Relaxed structures: Zr3SiO

In Zr3SiO, every O atom was replaced by S or Se. Each began in the structure of Zr3SiO, and the atoms and the lattice relaxed within its symmetry.

Zr3SiO (Cmcm), relaxed in OFR2 (VASP):
{"group": "Cmcm", "cell": {"a": 3.492, "b": 10.972, "c": 8.477}, "sites": [["O", "4a", 0, 0, 0], ["Si", "4c", 0, 0.2551, 0.25], ["Zr", "4c", 0, 0.0588, 0.75], ["Zr", "8f", 0, 0.3625, 0.5547]]}

Zr3SiO (Cmcm), relaxed in HSE12 (our DFT code):
{"group": "Cmcm", "cell": {"a": 3.479, "b": 11.07, "c": 8.456}, "sites": [["O", "4a", 0, 0, 0], ["Si", "4c", 0, 0.2572, 0.25], ["Zr", "4c", 0, 0.0586, 0.75], ["Zr", "8f", 0, 0.361, 0.5554]]}

Zr3SiS (Cmcm), relaxed in PBEsol (our DFT code):
{"group": "Cmcm", "cell": {"a": 3.66, "b": 11.463, "c": 8.964}, "sites": [["S", "4a", 0, 0, 0], ["Si", "4c", 0, 0.2541, 0.25], ["Zr", "4c", 0, 0.0766, 0.75], ["Zr", "8f", 0, 0.3556, 0.5601]]}

Zr3SiS (Cmcm), relaxed in HSE06 (our DFT code):
{"group": "Cmcm", "cell": {"a": 3.64, "b": 11.696, "c": 8.986}, "sites": [["S", "4a", 0, 0, 0], ["Si", "4c", 0, 0.2566, 0.25], ["Zr", "4c", 0, 0.0757, 0.75], ["Zr", "8f", 0, 0.3539, 0.5613]]}

Zr3SiS (Cmcm), relaxed in HSE12 (our DFT code):
{"group": "Cmcm", "cell": {"a": 3.629, "b": 11.72, "c": 8.976}, "sites": [["S", "4a", 0, 0, 0], ["Si", "4c", 0, 0.2571, 0.25], ["Zr", "4c", 0, 0.0754, 0.75], ["Zr", "8f", 0, 0.3533, 0.5614]]}

Zr3SiSe (Cmcm), relaxed in PBEsol (our DFT code):
{"group": "Cmcm", "cell": {"a": 3.653, "b": 12.174, "c": 9.058}, "sites": [["Se", "4a", 0, 0, 0], ["Si", "4c", 0, 0.2557, 0.25], ["Zr", "4c", 0, 0.0866, 0.75], ["Zr", "8f", 0, 0.3464, 0.5616]]}

Zr3SiSe (Cmcm), relaxed in OFR2 (VASP):
{"group": "Cmcm", "cell": {"a": 3.645, "b": 12.349, "c": 9.076}, "sites": [["Se", "4a", 0, 0, 0], ["Si", "4c", 0, 0.2575, 0.25], ["Zr", "4c", 0, 0.0868, 0.75], ["Zr", "8f", 0, 0.3445, 0.5629]]}

Zr3SiSe (Cmcm), relaxed in HSE06 (our DFT code):
{"group": "Cmcm", "cell": {"a": 3.642, "b": 12.38, "c": 9.096}, "sites": [["Se", "4a", 0, 0, 0], ["Si", "4c", 0, 0.2583, 0.25], ["Zr", "4c", 0, 0.085, 0.75], ["Zr", "8f", 0, 0.3446, 0.5635]]}

Zr3SiSe (Cmcm), relaxed in HSE12 (our DFT code):
{"group": "Cmcm", "cell": {"a": 3.635, "b": 12.377, "c": 9.089}, "sites": [["Se", "4a", 0, 0, 0], ["Si", "4c", 0, 0.2587, 0.25], ["Zr", "4c", 0, 0.0845, 0.75], ["Zr", "8f", 0, 0.3444, 0.5637]]}
